Relaxed structures: Ga3B3As4Sb2

Biaxial strain was applied to Ga3B3As4Sb2 in the (0001) plane. Positive strain is tensile. Indices refer to the conventional cell of the ordered crystal (P3m1). The atoms and the rest of the lattice relaxed, so that the only stress is the imposed one.

Ga3B3As4Sb2 (P3m1), relaxed in r2SCAN (VASP):
{"group": "P3m1", "cell": {"a": 3.812, "c": 18.944}, "sites": [["As", "1a", 0, 0, 0.8906], ["As", "1b", "1/3", "2/3", 0.5366], ["As", "1c", "2/3", "1/3", 0.1929], ["As", "1c", "2/3", "1/3", 0.7141], ["B", "1a", 0, 0, 0.0004], ["B", "1a", 0, 0, 0.5036], ["B", "1b", "1/3", "2/3", 0.1599], ["Ga", "1b", "1/3", "2/3", 0.6658], ["Ga", "1c", "2/3", "1/3", 0.3207], ["Ga", "1c", "2/3", "1/3", 0.8423], ["Sb", "1a", 0, 0, 0.3834], ["Sb", "1b", "1/3", "2/3", 0.0395]]}

Ga3B3As4Sb2 (P3m1), relaxed in PBEsol (GPAW):
{"group": "P3m1", "cell": {"a": 3.789, "c": 19.025}, "sites": [["As", "1a", 0, 0, 0.8928], ["As", "1b", "1/3", "2/3", 0.5354], ["As", "1c", "2/3", "1/3", 0.1908], ["As", "1c", "2/3", "1/3", 0.7149], ["B", "1a", 0, 0, 0.0019], ["B", "1a", 0, 0, 0.5035], ["B", "1b", "1/3", "2/3", 0.1591], ["Ga", "1b", "1/3", "2/3", 0.665], ["Ga", "1c", "2/3", "1/3", 0.3189], ["Ga", "1c", "2/3", "1/3", 0.8429], ["Sb", "1a", 0, 0, 0.3847], ["Sb", "1b", "1/3", "2/3", 0.04]]}

Ga3B3As4Sb2 (P3m1), relaxed in GAM (VASP):
{"group": "P3m1", "cell": {"a": 3.861, "c": 19.253}, "sites": [["As", "1a", 0, 0, 0.8935], ["As", "1b", "1/3", "2/3", 0.5348], ["As", "1c", "2/3", "1/3", 0.1911], ["As", "1c", "2/3", "1/3", 0.7147], ["B", "1a", 0, 0, 0.0019], ["B", "1a", 0, 0, 0.502], ["B", "1b", "1/3", "2/3", 0.1584], ["Ga", "1b", "1/3", "2/3", 0.6656], ["Ga", "1c", "2/3", "1/3", 0.3204], ["Ga", "1c", "2/3", "1/3", 0.844], ["Sb", "1a", 0, 0, 0.3838], ["Sb", "1b", "1/3", "2/3", 0.0399]]}

Ga3B3As4Sb2 (P3m1), -1.2% biaxial strain in the (0001) plane, relaxed in r2SCAN (VASP):
{"group": "P3m1", "cell": {"a": 3.766, "c": 19.024}, "sites": [["As", "1a", 0, 0, 0.8912], ["As", "1b", "1/3", "2/3", 0.5366], ["As", "1c", "2/3", "1/3", 0.1928], ["As", "1c", "2/3", "1/3", 0.7146], ["B", "1a", 0, 0, 0.0004], ["B", "1a", 0, 0, 0.5037], ["B", "1b", "1/3", "2/3", 0.1598], ["Ga", "1b", "1/3", "2/3", 0.6653], ["Ga", "1c", "2/3", "1/3", 0.3199], ["Ga", "1c", "2/3", "1/3", 0.842], ["Sb", "1a", 0, 0, 0.3838], ["Sb", "1b", "1/3", "2/3", 0.0398]]}

Ga3B3As4Sb2 (P3m1), -1.2% biaxial strain in the (0001) plane, relaxed in PBEsol (GPAW):
{"group": "P3m1", "cell": {"a": 3.743, "c": 19.173}, "sites": [["As", "1a", 0, 0, 0.8934], ["As", "1b", "1/3", "2/3", 0.5361], ["As", "1c", "2/3", "1/3", 0.1898], ["As", "1c", "2/3", "1/3", 0.7158], ["B", "1a", 0, 0, 0.0015], ["B", "1a", 0, 0, 0.5044], ["B", "1b", "1/3", "2/3", 0.1582], ["Ga", "1b", "1/3", "2/3", 0.6648], ["Ga", "1c", "2/3", "1/3", 0.3173], ["Ga", "1c", "2/3", "1/3", 0.8425], ["Sb", "1a", 0, 0, 0.3862], ["Sb", "1b", "1/3", "2/3", 0.04]]}

Ga3B3As4Sb2 (P3m1), -1.2% biaxial strain in the (0001) plane, relaxed in GAM (VASP):
{"group": "P3m1", "cell": {"a": 3.814, "c": 19.361}, "sites": [["As", "1a", 0, 0, 0.894], ["As", "1b", "1/3", "2/3", 0.535], ["As", "1c", "2/3", "1/3", 0.1905], ["As", "1c", "2/3", "1/3", 0.7152], ["B", "1a", 0, 0, 0.0017], ["B", "1a", 0, 0, 0.5026], ["B", "1b", "1/3", "2/3", 0.1579], ["Ga", "1b", "1/3", "2/3", 0.6652], ["Ga", "1c", "2/3", "1/3", 0.3192], ["Ga", "1c", "2/3", "1/3", 0.8437], ["Sb", "1a", 0, 0, 0.3851], ["Sb", "1b", "1/3", "2/3", 0.0399]]}

Ga3B3As4Sb2 (P3m1), -2.4% biaxial strain in the (0001) plane, relaxed in r2SCAN (VASP) (doubtful):
{"group": "P3m1", "cell": {"a": 3.721, "c": 19.181}, "sites": [["As", "1a", 0, 0, 0.8918], ["As", "1b", "1/3", "2/3", 0.5374], ["As", "1c", "2/3", "1/3", 0.1914], ["As", "1c", "2/3", "1/3", 0.7157], ["B", "1a", 0, 0, 0.5048], ["B", "1a", 0, 0, 0], ["B", "1b", "1/3", "2/3", 0.1586], ["Ga", "1b", "1/3", "2/3", 0.6654], ["Ga", "1c", "2/3", "1/3", 0.3179], ["Ga", "1c", "2/3", "1/3", 0.8417], ["Sb", "1a", 0, 0, 0.3857], ["Sb", "1b", "1/3", "2/3", 0.0396]]}

Ga3B3As4Sb2 (P3m1), -2.4% biaxial strain in the (0001) plane, relaxed in PBEsol (GPAW):
{"group": "P3m1", "cell": {"a": 3.698, "c": 19.292}, "sites": [["As", "1a", 0, 0, 0.8941], ["As", "1b", "1/3", "2/3", 0.5363], ["As", "1c", "2/3", "1/3", 0.1897], ["As", "1c", "2/3", "1/3", 0.7165], ["B", "1a", 0, 0, 0.0014], ["B", "1a", 0, 0, 0.5043], ["B", "1b", "1/3", "2/3", 0.1577], ["Ga", "1b", "1/3", "2/3", 0.6642], ["Ga", "1c", "2/3", "1/3", 0.3167], ["Ga", "1c", "2/3", "1/3", 0.842], ["Sb", "1a", 0, 0, 0.3869], ["Sb", "1b", "1/3", "2/3", 0.0402]]}

Ga3B3As4Sb2 (P3m1), -2.4% biaxial strain in the (0001) plane, relaxed in GAM (VASP):
{"group": "P3m1", "cell": {"a": 3.768, "c": 19.508}, "sites": [["As", "1a", 0, 0, 0.8946], ["As", "1b", "1/3", "2/3", 0.5359], ["As", "1c", "2/3", "1/3", 0.1888], ["As", "1c", "2/3", "1/3", 0.7164], ["B", "1a", 0, 0, 0.0013], ["B", "1a", 0, 0, 0.5037], ["B", "1b", "1/3", "2/3", 0.1566], ["Ga", "1b", "1/3", "2/3", 0.6656], ["Ga", "1c", "2/3", "1/3", 0.3171], ["Ga", "1c", "2/3", "1/3", 0.8437], ["Sb", "1a", 0, 0, 0.3867], ["Sb", "1b", "1/3", "2/3", 0.0396]]}

Ga3B3As4Sb2 (P3m1), -3.6% biaxial strain in the (0001) plane, relaxed in r2SCAN (VASP) (doubtful):
{"group": "P3m1", "cell": {"a": 3.675, "c": 19.317}, "sites": [["As", "1a", 0, 0, 0.8924], ["As", "1b", "1/3", "2/3", 0.5383], ["As", "1c", "2/3", "1/3", 0.1907], ["As", "1c", "2/3", "1/3", 0.7166], ["B", "1a", 0, 0, 0.5053], ["B", "1a", 0, 0, 0.9996], ["B", "1b", "1/3", "2/3", 0.1576], ["Ga", "1b", "1/3", "2/3", 0.6653], ["Ga", "1c", "2/3", "1/3", 0.3165], ["Ga", "1c", "2/3", "1/3", 0.8415], ["Sb", "1a", 0, 0, 0.3867], ["Sb", "1b", "1/3", "2/3", 0.0395]]}

Ga3B3As4Sb2 (P3m1), -3.6% biaxial strain in the (0001) plane, relaxed in PBEsol (GPAW):
{"group": "P3m1", "cell": {"a": 3.652, "c": 19.414}, "sites": [["As", "1a", 0, 0, 0.895], ["As", "1b", "1/3", "2/3", 0.5364], ["As", "1c", "2/3", "1/3", 0.1898], ["As", "1c", "2/3", "1/3", 0.717], ["B", "1a", 0, 0, 0.0012], ["B", "1a", 0, 0, 0.5042], ["B", "1b", "1/3", "2/3", 0.1574], ["Ga", "1b", "1/3", "2/3", 0.6632], ["Ga", "1c", "2/3", "1/3", 0.3161], ["Ga", "1c", "2/3", "1/3", 0.8414], ["Sb", "1a", 0, 0, 0.3875], ["Sb", "1b", "1/3", "2/3", 0.0408]]}

Ga3B3As4Sb2 (P3m1), -3.6% biaxial strain in the (0001) plane, relaxed in GAM (VASP):
{"group": "P3m1", "cell": {"a": 3.721, "c": 19.588}, "sites": [["As", "1a", 0, 0, 0.8952], ["As", "1b", "1/3", "2/3", 0.536], ["As", "1c", "2/3", "1/3", 0.1886], ["As", "1c", "2/3", "1/3", 0.717], ["B", "1a", 0, 0, 0.0013], ["B", "1a", 0, 0, 0.5037], ["B", "1b", "1/3", "2/3", 0.1564], ["Ga", "1b", "1/3", "2/3", 0.665], ["Ga", "1c", "2/3", "1/3", 0.3164], ["Ga", "1c", "2/3", "1/3", 0.8434], ["Sb", "1a", 0, 0, 0.3872], ["Sb", "1b", "1/3", "2/3", 0.0398]]}

Ga3B3As4Sb2 (P3m1), -3.6% biaxial strain in the (0001) plane, other dimensions held, relaxed in r2SCAN (VASP) (doubtful):
{"group": "P3m1", "cell": {"a": 3.675, "c": 18.944}, "sites": [["As", "1a", 0, 0, 0.8918], ["As", "1b", "1/3", "2/3", 0.5378], ["As", "1c", "2/3", "1/3", 0.1907], ["As", "1c", "2/3", "1/3", 0.7159], ["B", "1a", 0, 0, 0.0001], ["B", "1a", 0, 0, 0.5057], ["B", "1b", "1/3", "2/3", 0.1587], ["Ga", "1b", "1/3", "2/3", 0.6652], ["Ga", "1c", "2/3", "1/3", 0.3168], ["Ga", "1c", "2/3", "1/3", 0.8414], ["Sb", "1a", 0, 0, 0.3864], ["Sb", "1b", "1/3", "2/3", 0.0395]]}

Ga3B3As4Sb2 (P3m1), -3.6% biaxial strain in the (0001) plane, other dimensions held, relaxed in PBEsol (GPAW):
{"group": "P3m1", "cell": {"a": 3.652, "c": 19.029}, "sites": [["As", "1a", 0, 0, 0.8944], ["As", "1b", "1/3", "2/3", 0.5362], ["As", "1c", "2/3", "1/3", 0.1896], ["As", "1c", "2/3", "1/3", 0.7164], ["B", "1a", 0, 0, 0.0017], ["B", "1a", 0, 0, 0.5046], ["B", "1b", "1/3", "2/3", 0.1581], ["Ga", "1b", "1/3", "2/3", 0.6635], ["Ga", "1c", "2/3", "1/3", 0.3162], ["Ga", "1c", "2/3", "1/3", 0.8416], ["Sb", "1a", 0, 0, 0.3871], ["Sb", "1b", "1/3", "2/3", 0.0405]]}

Ga3B3As4Sb2 (P3m1), -3.6% biaxial strain in the (0001) plane, other dimensions held, relaxed in GAM (VASP):
{"group": "P3m1", "cell": {"a": 3.721, "c": 19.253}, "sites": [["As", "1a", 0, 0, 0.8946], ["As", "1b", "1/3", "2/3", 0.5358], ["As", "1c", "2/3", "1/3", 0.1887], ["As", "1c", "2/3", "1/3", 0.7165], ["B", "1a", 0, 0, 0.0017], ["B", "1a", 0, 0, 0.5041], ["B", "1b", "1/3", "2/3", 0.1572], ["Ga", "1b", "1/3", "2/3", 0.6649], ["Ga", "1c", "2/3", "1/3", 0.3164], ["Ga", "1c", "2/3", "1/3", 0.8433], ["Sb", "1a", 0, 0, 0.3869], ["Sb", "1b", "1/3", "2/3", 0.0399]]}
